Computed properties of Ti2MoGa (P4/mmm)

Ti2MoGa was modelled from Ti2MoAl (P4/mmm) by replacing Al by Ga.

Method
The geometry is from r2SCAN (our DFT code, 500 eV cutoff) under symmetry constraints. Values from the hybrid HSE06 (our DFT code) follow a separate relaxation.

Computing times, on virtual CPUs of a shared AMD EPYC server
Method | k-points | One run
r2SCAN (our DFT code) | 12×12×6 | 33 s on 1 CPU
r2SCAN+SOC (our DFT code) | 12×12×6 | 48 s on 1 CPU
MS1 (VASP) | 12×12×6 | not given
HSE06 (our DFT code) | 10×10×5 | 49 s on 2 CPUs
One run is the wall time to compute the 4-atom cell from scratch, at fixed geometry with those k-points, plus any analysis of its bands, orbitals and charges, which differs between methods.

The plasma energy is the unscreened one, from the bands' slopes on the Fermi surface, which was sampled on a fine grid of its own, and not on the k-mesh. It is not the plasmon's energy, which is shifted by transitions between bands. Among metals that have been measured, Drude fits to optical data mostly come within 10% of such values for simple and noble metals. They are up to about 40% lower for transition metals and their compounds, and lower still for strongly correlated ones. The mean over directions is a root mean square. The resistivity is only the part that phonons cause in a perfect, ordered crystal, by the Boltzmann equation with harmonic phonons and no thermal expansion. In tests, half of 74 compounds measured 1.1 to 2 times r2SCAN's value, or 1.2 to 2.1 times PBEsol's, in part from their defects. A quarter measured more, carbides often several times as much, and a few about a third less than was computed. The mean over directions is the inverse of the mean conductivity, and is near a polycrystal's value. HSE06 tends to make a metal's bands too wide and its moments too large, so a GGA is often nearer to measurement.

Properties
Method | Formation energy (eV/atom) | Volume per atom (Å³) | Resistivity from phonons at 300 K (mean over directions), in μΩ cm | Drude plasma energy (mean over directions), in eV
r2SCAN | −0.426 | 15.74 | 24.9 | 4.25
HSE06 | −0.424 | 15.72 | n/a | n/a

It has no band gap in r2SCAN, and the states at the Fermi level are mainly Ti d and Mo d. It has none in HSE06 either.

Stability
At 0 K, r2SCAN finds no imaginary vibration in a supercell of 128 atoms.

Structure
The crystal is tetragonal (P4/mmm). Its primitive cell in fractional coordinates:
a, b, c = 3.248, 3.248, 5.967 Å; α, β, γ = 90°, 90°, 90°
Ga 0.5 0.5 0.5
Ti 0 0 0.2402
Ti 0 0 0.7598
Mo 0.5 0.5 0